Crystal record: YGa5N6 (P2/m)

This crystal was built from YSc5N6 (P2/m; itself made from ScN by substitution) by replacing Sc by Ga.

How was it computed?
The geometry is from PBEsol (VASP, 520 eV cutoff) under symmetry constraints. Values from the machine-learned potential PET-OMAD-S follow a separate relaxation.

Computing times, on virtual CPUs of a shared server
Method | k-points | One run
PBEsol (VASP) | 5×8×3 | 4 min on 1 CPU
MS2 (VASP) | 5×8×3 | 9 min on 2 CPUs
PET-OMAD-S | n/a | under 1 s on 1 CPU
One run is the wall time to compute the 12-atom cell from scratch, at fixed geometry with those k-points, plus any analysis of its bands, orbitals and charges, which differs between methods.

A machine-learned potential finds that this structure, once disturbed, distorts and gains at least 295 meV per atom.

Where are the atoms?
The crystal is monoclinic (P2/m). Its primitive cell in POSCAR format:
YGa5N6
1.0
-5.3046 0 -0.0217
0 -3.0984 0
0.0306 0 7.5083
N Ga Y
6 5 1
Direct
0.3542 0 0.1756
0 0 0.5
0.6458 0 0.8244
0.822 0.5 0.1853
0.5 0.5 0.5
0.178 0.5 0.8147
0.6656 0 0.3329
0.3344 0 0.6671
0.5 0.5 0
0.1734 0.5 0.3446
0.8266 0.5 0.6554
0 0 0

Y has 6 N at 2.29 Å; Ga has 6 N at 2.02 to 2.22 Å.

What is known of its stability?
At 0 K, PET-OMAD-S finds it unstable, with imaginary vibration at the zone centre (down to 53i cm⁻¹).

What does the calculation predict?
Property | PBEsol | PET-OMAD-S
Formation energy (eV/atom) | −0.406 | −0.400
Volume per atom (Å³) | 10.28 | 10.28
Bulk modulus (GPa) | n/a | 192

It has no band gap in PBEsol.